Relaxed structures: Hf3TiC4

Shear strain was applied to Hf3TiC4 between [010] and [100]. The strain is the decrease of the right angle between them, in hundredths of a radian. Indices refer to the conventional cell of the ordered crystal (Cmmm). On the cubic axes of the simpler crystal in which Ti and Hf aren't told apart, [010] is of the type <100> and [100] is of the type <110>. Only the atoms relaxed in the strained cells.

Hf3TiC4 (Cmmm), +1.5% shear strain between [010] and [100], relaxed in PBE (VASP):
{"group": "P2/m", "cell": {"a": 5.565, "b": 3.242, "c": 5.644, "beta": 109.48}, "sites": [["C", "2m", 0.2463, 0, 0.7536], ["C", "2n", 0.2427, 0.5, 0.2427], ["Hf", "1e", 0.5, 0.5, 0], ["Hf", "1f", 0, 0.5, 0.5], ["Hf", "1g", 0.5, 0, 0.5], ["Ti", "1a", 0, 0, 0]]}

Hf3TiC4 (Cmmm), +3% shear strain between [010] and [100], relaxed in PBE (VASP):
{"group": "P2/m", "cell": {"a": 5.525, "b": 3.242, "c": 5.684, "beta": 109.48}, "sites": [["C", "2m", 0.2463, 0, 0.7536], ["C", "2n", 0.2428, 0.5, 0.2427], ["Hf", "1e", 0.5, 0.5, 0], ["Hf", "1f", 0, 0.5, 0.5], ["Hf", "1g", 0.5, 0, 0.5], ["Ti", "1a", 0, 0, 0]]}

Hf3TiC4 (Cmmm), +4.5% shear strain between [010] and [100], relaxed in PBE (VASP):
{"group": "P2/m", "cell": {"a": 5.486, "b": 3.242, "c": 5.724, "beta": 109.49}, "sites": [["C", "2m", 0.2463, 0, 0.7535], ["C", "2n", 0.2428, 0.5, 0.2427], ["Hf", "1e", 0.5, 0.5, 0], ["Hf", "1f", 0, 0.5, 0.5], ["Hf", "1g", 0.5, 0, 0.5], ["Ti", "1a", 0, 0, 0]]}
